Relaxed structures: InGaSb2

In strained InGaSb2, one Sb atom in 18 (next to 1 Ga and 3 In) was replaced by Se or Te. All runs used one cell of 36 atoms, in which the atoms and the lattice normal to the strained plane relaxed.

InGaSb2 (Cm), under +2% of biaxial strain in the (11-20) plane ({110} on the underlying cubic axes), relaxed in PBEsol:
{"group": "Cm", "cell": {"a": 7.889, "b": 4.409, "c": 7.911, "beta": 109.41}, "sites": [["Ga", "2a", 0.4995, 0.5, 0.0008], ["In", "2a", 0.4986, 0, 0.5031], ["Sb", "2a", 0.1216, 0, 0.3601], ["Sb", "2a", 0.1303, 0.5, 0.886]]}

Se substituting for Sb (next to 1 Ga and 3 In) in InGaSb2 (Cm), under +2% of biaxial strain in the (11-20) plane ({110} on the underlying cubic axes), 1 in 18, relaxed in PBEsol:
36
Lattice="-6.5995 -3.72 6.5937 6.5995 3.72 6.5937 -10.5327 7.44 0" pbc="T T T"
In -3.964 0.006 2.228
Sb -3.811 2.82 2.212
Sb -9.328 6.449 2.195
In -6.641 7.436 2.221
Se -2.521 -0.903 4.396
Ga -7.925 0.012 4.396
Ga -0.037 0 4.396
Sb -7.983 2.748 4.396
Sb -0.092 2.743 4.396
In -5.299 3.74 4.396
In 2.599 3.717 4.396
In -13.203 3.757 4.396
Sb -5.138 6.545 4.396
Ga -6.604 -3.71 6.591
Sb -6.653 -0.979 6.567
In -3.964 0.006 6.564
Sb -11.761 2.833 6.611
Sb -3.811 2.82 6.579
Sb 4.079 2.8 6.608
Ga -9.229 3.718 6.595
Ga -1.287 3.74 6.607
Sb -9.328 6.449 6.597
Sb -1.378 6.472 6.596
In -6.641 7.436 6.57
In 1.301 7.444 6.593
Sb -2.52 -0.92 8.777
Ga -7.886 0.02 8.778
Ga -0.005 0.01 8.794
Sb -0.053 2.741 8.818
Sb -7.978 2.752 8.789
In -5.299 3.725 8.792
Sb -5.161 6.553 8.774
Ga -2.629 7.438 8.79
Sb -3.841 2.807 10.989
Ga -9.208 3.74 10.99
Sb -9.29 6.493 10.99

Te substituting for Sb (next to 1 Ga and 3 In) in InGaSb2 (Cm), under +2% of biaxial strain in the (11-20) plane ({110} on the underlying cubic axes), 1 in 18, relaxed in PBEsol:
36
Lattice="-6.5995 -3.72 6.6371 6.5995 3.72 6.6371 -10.5327 7.44 0" pbc="T T T"
Sb -3.828 2.839 2.225
Ga -9.214 3.717 2.213
Sb -9.299 6.451 2.197
In -6.62 7.437 2.224
Te -2.523 -0.91 4.425
Ga -7.928 0.018 4.425
Sb -7.986 2.748 4.425
Sb -0.076 2.772 4.425
In -5.31 3.735 4.425
In 2.618 3.73 4.425
Sb -5.147 6.54 4.425
Ga -10.43 7.489 4.425
Ga -6.598 -3.707 6.641
Sb -6.689 -0.977 6.622
Sb -3.828 2.839 6.624
Sb 4.082 2.804 6.635
Ga -9.214 3.717 6.636
Ga -1.297 3.74 6.644
Sb -1.384 6.472 6.637
In -6.62 7.437 6.625
In 1.3 7.44 6.638
In -4.032 0.042 6.709
Sb -11.743 2.819 6.66
Sb -9.299 6.451 6.653
Ga -7.897 0.02 8.843
Ga 0.001 0.013 8.845
Sb -7.983 2.752 8.85
In -5.299 3.721 8.849
In 2.568 3.762 8.778
Sb -5.144 6.539 8.826
Sb -2.517 -0.916 8.852
Sb -0.09 2.743 8.864
Sb -3.845 2.818 11.062
Ga -9.218 3.722 11.062
Sb -9.322 6.465 11.062
In -6.613 7.337 11.062
